Relaxed structures: BaZnSn

In BaZnSn, a fraction x of the Ba atoms was replaced by Ca. Every composition used one cell of 12 atoms with 4 of these sites, and the atoms and the lattice relaxed.

BaZnSn (Cmcm), relaxed in PBEsol (VASP):
{"group": "Cmcm", "cell": {"a": 4.64, "b": 8.051, "c": 9.774}, "sites": [["Ba", "4a", 0, 0, 0], ["Sn", "4c", 0, 0.3336, 0.75], ["Zn", "4c", 0, 0.3338, 0.25]]}

CaZnSn (Cmcm), relaxed in PBEsol (VASP):
{"group": "Cmcm", "cell": {"a": 4.588, "b": 7.9, "c": 7.8}, "sites": [["Ca", "4a", 0, 0, 0], ["Sn", "4c", 0, 0.3332, 0.75], ["Zn", "4c", 0, 0.3328, 0.25]]}
